Relaxed structures: SiGe

In SiGe, every Ge atom was replaced by C or Sn. Each began in the structure of SiGe, and the atoms and the lattice relaxed within its symmetry.

SiGe (Cc), relaxed in LDA (CP2K):
{"group": "Cc", "cell": {"a": 11.58, "b": 6.685, "c": 6.382, "beta": 90.01}, "sites": [["Ge", "4a", 0.1672, 0.1721, 0.9414], ["Ge", "4a", 0.169, 0.1702, 0.5613], ["Ge", "4a", 0.4969, 0.1649, 0.9343], ["Si", "4a", 0.3341, 0.3385, 0.0672], ["Si", "4a", 0.3357, 0.337, 0.4352], ["Si", "4a", 0.4971, 0.1683, 0.5606]]}

SiC (Cc), relaxed in PBEsol (GPAW):
{"group": "Cc", "cell": {"a": 9.518, "b": 5.386, "c": 5.067, "beta": 90.15}, "sites": [["C", "4a", 0.0293, 0.3172, 0.037], ["C", "4a", 0.1428, 0.136, 0.9275], ["C", "4a", 0.1563, 0.1169, 0.5937], ["Si", "4a", 0.029, 0.3466, 0.4161], ["Si", "4a", 0.3105, 0.3041, 0.041], ["Si", "4a", 0.3321, 0.2704, 0.4846]]}

SiC (Cc), relaxed in LDA (CP2K):
{"group": "Cc", "cell": {"a": 9.412, "b": 5.339, "c": 5.034, "beta": 90.18}, "sites": [["C", "4a", 0.0284, 0.3178, 0.0384], ["C", "4a", 0.1433, 0.1368, 0.9278], ["C", "4a", 0.1568, 0.1184, 0.5926], ["Si", "4a", 0.0285, 0.3467, 0.4166], ["Si", "4a", 0.311, 0.3041, 0.0418], ["Si", "4a", 0.332, 0.2725, 0.4829]]}

SiSn (Cc), relaxed in PBEsol (GPAW):
{"group": "Cc", "cell": {"a": 12.626, "b": 7.276, "c": 6.903, "beta": 90.21}, "sites": [["Si", "4a", 0.3372, 0.3595, 0.0832], ["Si", "4a", 0.3448, 0.3519, 0.4291], ["Si", "4a", 0.486, 0.1759, 0.5506], ["Sn", "4a", 0.1692, 0.192, 0.9575], ["Sn", "4a", 0.1775, 0.1831, 0.5522], ["Sn", "4a", 0.4852, 0.1607, 0.9274]]}

SiSn (Cc), relaxed in LDA (CP2K):
{"group": "Cc", "cell": {"a": 12.466, "b": 7.179, "c": 6.83, "beta": 90.22}, "sites": [["Si", "4a", 0.3369, 0.3581, 0.0821], ["Si", "4a", 0.3441, 0.3507, 0.4295], ["Si", "4a", 0.4868, 0.1755, 0.5514], ["Sn", "4a", 0.1691, 0.1905, 0.9558], ["Sn", "4a", 0.1769, 0.1823, 0.5534], ["Sn", "4a", 0.4861, 0.161, 0.9278]]}
